Relaxed structures: Hf2ZrTiO8

In Hf2ZrTiO8, one Hf atom in 4 was replaced by Y or Ta. All runs used one cell of 24 atoms, in which the atoms and the lattice relaxed.

Y substituting for Hf in Hf2ZrTiO8 (P-42m), 1 in 4, spin-polarized, relaxed in PBEsol (VASP):
{"group": "F222", "cell": {"a": 10.099, "b": 10.124, "c": 10.273}, "sites": [["Hf", "4a", 0, 0, 0], ["Hf", "8i", 0.25, 0.002, 0.25], ["O", "16k", 0.1014, 0.0999, 0.1528], ["O", "16k", 0.1157, 0.1134, 0.6533], ["O", "16k", 0.1375, 0.1387, 0.9068], ["O", "16k", 0.1472, 0.1462, 0.3912], ["Ti", "8h", 0.25, 0.25, 0.5014], ["Y", "4b", 0, 0, 0.5], ["Zr", "8j", 0.0002, 0.25, 0.25]]}

Ta substituting for Hf in Hf2ZrTiO8 (P-42m), 1 in 4, spin-polarized, relaxed in PBEsol (VASP):
{"group": "F222", "cell": {"a": 9.952, "b": 10.075, "c": 10.096}, "sites": [["Hf", "4d", 0.25, 0.25, 0.75], ["Hf", "8g", 0, 0, 0.25], ["O", "16k", 0.1093, 0.1495, 0.3485], ["O", "16k", 0.1099, 0.1445, 0.8537], ["O", "16k", 0.1341, 0.1035, 0.6042], ["O", "16k", 0.1395, 0.1069, 0.1074], ["Ta", "4c", 0.25, 0.25, 0.25], ["Ti", "8e", 0.2484, 0, 0], ["Zr", "8f", 0, 0.25, 0]]}
